Crystal record: Ta2Nb2P3N (C2)

This crystal was modelled from TaNbP2 (Imm2; itself made from NbP by substitution) by replacing 25% of the P by N in an ordered pattern.

Method
Structure relaxed by PBEsol in the program VASP. Relaxed separately: the machine-learned potential PET-MAD-S 1.6.

Computing times, on virtual CPUs of a shared server
Method | k-points | One run
PBEsol (VASP) | 6×5×6 | 3.3 min on 1 CPU
PET-MAD-S 1.6 | n/a | under 1 s on 1 CPU
One run is the wall time to compute the 8-atom cell from scratch, at fixed geometry with those k-points, plus any analysis of its bands, orbitals and charges, which differs between methods.

The formation energy's elemental references include orthorhombic P.

Structure
The crystal is monoclinic (C2). Its primitive cell in extended XYZ format, in Å:
8
Lattice="3.2547 3.1861 0 3.2498 -3.1812 0 -1.6274 -1.593 -5.5517" pbc="T T T"
N 1.625 -1.591 -4.654
P 1.627 1.593 -4.612
P 3.298 -1.582 -1.844
P 3.207 1.587 -1.844
Nb 1.624 -3.103 -2.848
Nb 1.625 -0.078 -2.848
Ta 3.252 0.002 -5.507
Ta 0 0 -5.482

Ta has 2 N at 2.42 to 2.43 and 4 P at 2.44 to 2.52 Å; Nb has 1 N at 2.36 and 5 P at 2.43 to 2.51 Å.

Properties
Property | Method and value
Formation energy (eV/atom) | PBEsol gives −0.917, PET-MAD-S 1.6 gives −0.912
Volume per atom (Å³) | PBEsol gives 14.37, PET-MAD-S 1.6 gives 14.65
Bulk modulus (GPa) | PET-MAD-S 1.6 gives 204

It has no band gap in PBEsol.

Stability
At 0 K, PET-MAD-S 1.6 finds no imaginary vibration in a supercell of 64 atoms. Its PBEsol energy of mixing from TaNbP2 and TaNbN2 in the Imm2 structure is +218 meV/atom.